Crystal record: CsLiCdTeSe (C2221)

This crystal was derived from CsLiCdTe2 (I-4m2) by replacing 50% of the Te by Se in an ordered pattern.

Structure relaxed by HSE06 in our DFT code. Relaxed separately: r2SCAN (our DFT code) and the machine-learned potential PET-OMat-S.

Computing times, on virtual CPUs of a shared AMD EPYC server
Method | k-points | One run
HSE06 (our DFT code) | 4×4×4 | 89 s on 4 CPUs
r2SCAN (our DFT code) | 4×4×4 | 97 s on 1 CPU
LAK (VASP) | 4×4×4 | not given
DD-r2SCANH (our DFT code) | 3×2×3 | 87 s on 2 CPUs
PET-OMat-S | n/a | under 1 s on 1 CPU
One run is the wall time to compute the 10-atom cell from scratch, at fixed geometry with those k-points, plus any analysis of its bands, orbitals and charges, which differs between methods. One run of DD-r2SCANH (our DFT code) leaves out the run for its permittivity.

Spin-orbit coupling is left out of the properties listed below, though the crystal holds Te.

Property | HSE06 | r2SCAN | PET-OMat-S
Band gap (eV) | 2.51 | 2.15 | n/a
Formation energy (eV/atom) | −1.107 | −1.157 | −0.988
Volume per atom (Å³) | 32.05 | 31.85 | 32.71
Bulk modulus (GPa) | n/a | n/a | 17
Harmonic-mean electron mass (m_e) | n/a | 0.217 | n/a
Harmonic-mean hole mass (m_e) | n/a | 0.72 | n/a

In HSE06 the gap is direct in this ordered cell. Local-orbital LDA in the program SIESTA disagrees on the harmonic-mean hole mass, giving 0.39 m_e. SOGGA in the program VASP disagrees on the harmonic-mean hole mass, giving 0.47 m_e.

At 0 K, HSE06 finds no imaginary vibration at the zone centre. Its HSE06 energy of mixing from CsLiCdTe2 and CsLiCdSe2 in the I-4m2 structure is +8 meV/atom.

The crystal is orthorhombic (C2221). Its primitive cell in fractional coordinates:
a, b, c = 6.449, 6.419, 8.386 Å; α, β, γ = 90°, 112.61°, 90°
Li 0.5163 0.75 0.5
Li 0.9837 0.25 0.5
Cd 0.9925 0.75 0.5
Cd 0.5075 0.25 0.5
Te 0.142 0.5 0.2841
Te 0.358 0 0.7159
Se 0.6549 0 0.3097
Se 0.8451 0.5 0.6903
Cs 0.0008 0 0.0016
Cs 0.4992 0.5 0.9984